Relaxed structures: Hf3WO8

In Hf3WO8, every W atom was replaced by Si, Ge, Zr or Sn. Each began in the structure of Hf3WO8, and the atoms and the lattice relaxed within its symmetry.

Hf3SiO8 (Pmmm), unstable to distortion according to a learned potential, relaxed in PBEsol (VASP):
{"group": "Pmmm", "cell": {"a": 3.552, "b": 4.92, "c": 6.812}, "sites": [["Hf", "1a", 0, 0, 0], ["Hf", "2t", 0.5, 0.5, 0.2616], ["O", "2o", 0.5, 0.2508, 0], ["O", "2p", 0.5, 0.2299, 0.5], ["O", "4u", 0, 0.2406, 0.2706], ["Si", "1c", 0, 0, 0.5]]}

Hf3GeO8 (Pmmm), unstable to distortion according to a learned potential, relaxed in PBEsol (VASP):
{"group": "Pmmm", "cell": {"a": 3.51, "b": 4.973, "c": 7.032}, "sites": [["Ge", "1c", 0, 0, 0.5], ["Hf", "1a", 0, 0, 0], ["Hf", "2t", 0.5, 0.5, 0.2549], ["O", "2o", 0.5, 0.2524, 0], ["O", "2p", 0.5, 0.2388, 0.5], ["O", "4u", 0, 0.245, 0.2585]]}

Hf3SnO8 (Pmmm), unstable to distortion according to a learned potential, relaxed in PBEsol (VASP):
{"group": "Pmmm", "cell": {"a": 3.536, "b": 5.04, "c": 7.182}, "sites": [["Hf", "1a", 0, 0, 0], ["Hf", "2t", 0.5, 0.5, 0.2475], ["O", "2o", 0.5, 0.2511, 0], ["O", "2p", 0.5, 0.2522, 0.5], ["O", "4u", 0, 0.2501, 0.248], ["Sn", "1c", 0, 0, 0.5]]}

Hf3GeO8 (Pmmm), held on the lattice of Hf3WO8, relaxed in PBEsol (VASP):
{"group": "Pmmm", "cell": {"a": 3.538, "b": 4.96, "c": 7.088}, "sites": [["Ge", "1c", 0, 0, 0.5], ["Hf", "1a", 0, 0, 0], ["Hf", "2t", 0.5, 0.5, 0.255], ["O", "2o", 0.5, 0.2522, 0], ["O", "2p", 0.5, 0.2398, 0.5], ["O", "4u", 0, 0.2453, 0.2583]]}
